Relaxed structures: Ag3Cu3NAs

In Ag3Cu3NAs, every Ag atom was replaced by Li or Na. Each began in the structure of Ag3Cu3NAs, and the atoms and the lattice relaxed within its symmetry.

Na3Cu3NAs (Pmmm), held on the lattice of Ag3Cu3NAs, relaxed in PBE (VASP):
{"group": "Pmmm", "cell": {"a": 4.655, "b": 4.802, "c": 8.226}, "sites": [["As", "1c", 0, 0, 0.5], ["Cu", "1b", 0.5, 0, 0], ["Cu", "2q", 0, 0, 0.2209], ["N", "1a", 0, 0, 0], ["Na", "1d", 0.5, 0, 0.5], ["Na", "1e", 0, 0.5, 0], ["Na", "1g", 0, 0.5, 0.5]]}
